Hf3Ru2Pt (P4/mmm)

Hf3Ru2Pt was built from Hf3Ru2Ni (P4/mmm) by replacing Ni by Pt.

How was it computed?
r2SCAN: meta-GGA DFT, gave the structure
HSE06: hybrid DFT, relaxed for itself
PBEsol: plane-wave DFT, relaxed for itself

Computing times, on virtual CPUs of a shared Intel Xeon server
Method | k-points | One run
r2SCAN | 11×11×4 | 2.5 min on 1 CPU
PBEsol | 11×11×4 | 2.2 min on 1 CPU
r2SCAN+rVV10 | 11×11×4 | 95 s on 1 CPU
HSE06 | 9×9×3 | 2 min on 4 CPUs
PBEsol+DMFT (w2dynamics) | 12×12×4 | not given
One run is the wall time to compute the 6-atom cell from scratch, at fixed geometry with those k-points, plus any analysis of its bands, orbitals and charges, which differs between methods. DMFT's k-points and times are for primitive cells, which can have fewer atoms, and one run covers its bands and all the iterations of its loop.

HSE06 tends to make a metal's bands too wide and its moments too large, so a GGA is often nearer to measurement. The density of states is a broadened average over interpolated bands, and can be 20% or more from the value at the Fermi level itself.

Where are the atoms?
The crystal is tetragonal (P4/mmm). Its primitive cell in JSON:
{"lattice_angstrom": [[3.2169, 0.0, 0.0], [0.0, 3.2169, 0.0], [0.0, 0.0, 10.0395]], "species": ["Pt", "Ru", "Ru", "Hf", "Hf", "Hf"], "fractional": [[0.5, 0.5, 0.5], [0.5, 0.5, 0.1635], [0.5, 0.5, 0.8365], [0.0, 0.0, 0.0], [0.0, 0.0, 0.3252], [0.0, 0.0, 0.6748]]}

What is known of its stability?
At 0 K, r2SCAN finds no imaginary vibration at the zone centre, though the machine-learned potential PET-OMat-S finds it unstable, with imaginary vibration in a supercell of 24 atoms (down to 32i cm⁻¹).

What does the calculation predict?
Property | r2SCAN | HSE06 | PBEsol
Formation energy (eV/atom) | −0.883 | −0.981 | −0.797
Volume per atom (Å³) | 17.32 | 17.36 | 16.98
Bulk modulus (GPa) | n/a | 200 | 204
Density of states at E_F (states/eV per atom) | 0.54 | 0.47 | 0.55
Shear modulus (GPa) | n/a | n/a | 63
Debye temperature from elasticity (K) | n/a | n/a | 265

It has no band gap in r2SCAN. It has none in HSE06 either. Dynamical mean-field theory (PBEsol+DMFT in w2dynamics; U = 4.7 eV and J = 0.62 eV on Ru d) describes the paramagnet at 600 K. Such results depend on U and J. The paramagnet is a Fermi liquid. It has a mass enhancement of 1.0 and no large unscreened d moment.